Relaxed structures: BaTiO3

The amount of N in BaTiO3 was varied, by putting it in place of one O atom in cells of 35, 20 and 10 atoms. In each cell the atoms and the lattice relaxed.

N substituting for O in BaTiO3 (R3m), 4.76% N, spin-polarized, relaxed in PBEsol (Quantum ESPRESSO):
35
Lattice="0.0127 0.0961 -6.9522 2.8149 -8.2859 2.4246 -5.5979 -6.5586 -2.2173" pbc="T T T"
O -1.367 -2.338 -6.99
O -2.771 -9.734 -6.917
O -4.14 -7.32 -6.94
Ba -2.782 -4.87 -6.878
Ti -2.755 -11.533 -5.571
Ti 0.02 -6.606 -5.639
O 1.405 -5.716 -4.672
O -2.753 -13.069 -4.583
O -4.173 -10.665 -4.58
O -1.379 -10.645 -4.568
O -0.01 -8.12 -4.576
O -4.255 -5.686 -4.618
O -1.442 -5.673 -4.624
Ba 0.012 -3.276 -4.594
Ba -2.786 -8.214 -4.518
Ti 0.015 -0.042 -3.416
Ti 0.01 -9.899 -3.269
Ti -2.776 -4.963 -3.334
O 0.034 -1.597 -2.402
O 0.017 -11.436 -2.264
O -4.18 -9.024 -2.274
O -1.371 -9.029 -2.273
O -2.793 -6.494 -2.317
O -1.413 -4.071 -2.335
Ba -2.786 -11.52 -2.174
O 1.414 -9.015 -2.245
Ba 0.018 -6.564 -2.244
Ti -2.787 -8.299 -0.977
Ti 0.008 -3.327 -1.046
O -1.363 -7.416 0.015
N 1.405 -7.41 0.029
O -0.017 -4.848 -0.031
Ba 0.006 -0.038 0.006
O -1.388 -12.349 0.078
Ba 0.02 -9.946 0.148

N substituting for O in BaTiO3 (R3m), 8.33% N, spin-polarized, relaxed in PBEsol (Quantum ESPRESSO):
20
Lattice="-0.0108 -6.536 -2.3077 -5.6549 -3.2773 2.3077 -5.668 3.2724 -2.3462" pbc="T T T"
Ba -5.65 -3.28 -4.635
Ti -8.485 -4.914 -3.418
Ti -2.796 -4.928 -3.42
Ti -5.653 -0.008 -3.418
O -7.121 -4.095 -2.434
O -4.277 -4.073 -2.418
O -5.68 -1.599 -2.434
Ti -5.608 -3.305 -1.127
O -7.107 -7.376 -0.093
O -4.244 -7.359 -0.088
O -5.67 -4.874 -0.091
O -9.95 -2.464 -0.122
O -4.28 -2.466 -0.091
O -1.415 -2.459 -0.088
N -7.105 -2.44 -0.114
O -8.507 0.036 -0.122
O -2.832 0.029 -0.093
Ba -8.482 -4.918 -0.021
Ba -2.833 -4.907 -0.022
Ba -5.647 -0.009 -0.021

N substituting for O in BaTiO3 (R3m), 16.7% N, spin-polarized, relaxed in PBEsol (Quantum ESPRESSO):
10
Lattice="-2.8313 -4.9039 0 2.8489 -4.9141 -0.0057 -0.0104 3.2753 4.6401" pbc="T T T"
Ti 0.048 -6.566 1.215
O -0.001 -8.148 2.236
O -1.438 -5.708 2.235
O 1.393 -5.733 2.236
Ba 0.017 -3.279 2.299
Ti 0.066 -0.038 3.511
N 1.405 -4.08 4.566
Ba -2.823 -1.639 4.63
O -0.014 -1.602 4.558
O 1.38 0.813 4.558
